Relaxed structures: TiSeTe

In a sheet of TiSeTe, every Ti atom was replaced by Zr, Mo or Sn. Each began in the structure of TiSeTe, and the atoms and the in-plane lattice relaxed within its symmetry.

A sheet of TiSeTe, relaxed in PBEsol (GPAW):
3
Lattice="3.5638 0 0 -1.7819 3.0863 0 0 0 16.3001" pbc="T T F"
Se 0 0 6.508
Ti 1.782 1.029 7.944
Te 0 2.058 9.8

A sheet of TiSeTe, relaxed in r2SCAN (GPAW):
3
Lattice="3.671 0 0 -1.8355 3.1792 0 0 0 16.3001" pbc="T T F"
Se 0 0 6.549
Ti 1.835 1.06 7.941
Te 0 2.119 9.762

A sheet of TiSeTe, relaxed in LDA (CP2K):
3
Lattice="3.5616 0 0 -1.7808 3.0845 0 0 0 16.3001" pbc="T T F"
Se 0 0 6.534
Ti 1.781 1.028 7.94
Te 0 2.056 9.778

A sheet of ZrSeTe, relaxed in LDA (CP2K):
3
Lattice="3.792 0 0 -1.896 3.2839 0 0 0 16.4613" pbc="T T F"
Se 0 0 6.55
Zr 1.896 1.095 8.024
Te 0 2.189 9.9

A sheet of MoSeTe, unstable to distortion according to a learned potential, relaxed in PBEsol (GPAW):
3
Lattice="3.3159 0 0 -1.6579 2.8716 0 0 0 16.3738" pbc="T T F"
Se 0 0 6.371
Mo 1.658 0.957 8.008
Te 0 1.914 9.969

A sheet of MoSeTe, unstable to distortion according to a learned potential, relaxed in LDA (CP2K):
3
Lattice="3.3358 0 0 -1.6679 2.8889 0 0 0 16.3738" pbc="T T F"
Se 0 0 6.388
Mo 1.668 0.963 8.003
Te 0 1.926 9.957

A sheet of SnSeTe, relaxed in PBEsol (GPAW):
3
Lattice="3.9045 0 0 -1.9522 3.3814 0 0 0 16.4238" pbc="T T F"
Se 0 0 6.491
Sn 1.952 1.127 8.044
Te 0 2.254 9.885

A sheet of SnSeTe, relaxed in LDA (CP2K):
3
Lattice="3.8893 0 0 -1.9446 3.3682 0 0 0 16.4238" pbc="T T F"
Se 0 0 6.507
Sn 1.945 1.123 8.044
Te 0 2.245 9.87

A sheet of ZrSeTe, held on the lattice of TiSeTe, relaxed in PBEsol (GPAW):
3
Lattice="3.5646 0 0 -1.7823 3.087 0 0 0 16.3001" pbc="T T F"
Se 0 0 6.334
Zr 1.782 1.029 7.953
Te 0 2.058 9.965

A sheet of ZrSeTe, held on the lattice of TiSeTe, relaxed in PBE (VASP):
3
Lattice="3.6466 0 0 -1.8233 3.1581 0 0 0 16.3001" pbc="T T F"
Se 0 0 6.342
Zr 1.823 1.053 7.952
Te 0 2.105 9.958

A sheet of ZrSeTe, held on the lattice of TiSeTe, relaxed in LDA (CP2K):
3
Lattice="3.5617 0 0 -1.7808 3.0845 0 0 0 16.3001" pbc="T T F"
Se 0 0 6.356
Zr 1.781 1.028 7.953
Te 0 2.056 9.944
